Monoclinic In2AlGa3As4P2 from first principles

This crystal was derived from InAl2As2Sb (P3m1; itself made from AlAs by substitution) by replacing Sb by P, then replacing 75% of the Al by Ga in an ordered pattern.

HSE06: hybrid DFT (our DFT code), gave the structure
r2SCAN: meta-GGA DFT (our DFT code), relaxed for itself
TASK: meta-GGA DFT (VASP), at the HSE06 geometry

Computing times, on virtual CPUs of a shared AMD EPYC server
Method | k-points | One run
HSE06 (our DFT code) | 6×6×6 | 81 s on 12 CPUs
r2SCAN (our DFT code) | 6×6×6 | 2.3 min on 2 CPUs
TASK (VASP) | 6×6×6 | not given
DD-r2SCANH+SOC (our DFT code) | 3×3×3 | 3.5 min on 8 CPUs
One run is the wall time to compute the 12-atom cell from scratch, at fixed geometry with those k-points, plus any analysis of its bands, orbitals and charges, which differs between methods. One run of DD-r2SCANH+SOC (our DFT code) leaves out the run for its permittivity.

The formation energy's elemental references include orthorhombic P. TASK is a meta-GGA for band gaps, whose exchange depends strongly on the kinetic energy density, with LDA correlation.

Property | Method and value
Band gap (eV) | HSE06 gives 0.96, r2SCAN gives 0.63, TASK gives 1.18
Formation energy (eV/atom) | HSE06 gives −0.423, r2SCAN gives −0.434
Volume per atom (Å³) | HSE06 gives 23.85, r2SCAN gives 23.77
Harmonic-mean electron mass (m_e) | r2SCAN gives 0.067

In HSE06 the gap is direct in this ordered cell. Local-orbital PBEsol in the program CP2K disagrees on the band gap, giving 0.00 eV. LDA in the program GPAW disagrees on the band gap, giving 0.02 eV.

At 0 K, PBEsol in our DFT code finds no imaginary vibration at the zone centre.

The crystal is monoclinic (Cm). Its primitive cell in POSCAR format:
In2AlGa3As4P2
1.0
-2.0329 3.5211 0
-6.0917 -3.5171 0.0026
4.0591 -0.0039 10.0047
Ga Al As In P
3 1 4 2 2
Direct
0.3301 0.9974 0.6602
0.8301 0.4963 0.6602
0.1673 0.5007 0.3346
0.6666 0.0002 0.3332
0.4524 0.1189 0.9047
0.9524 0.619 0.9047
0.7897 0.1229 0.5794
0.2904 0.6238 0.5808
0.0039 0.0039 0.0078
0.5039 0.5038 0.0078
0.1317 0.1312 0.2634
0.6315 0.632 0.263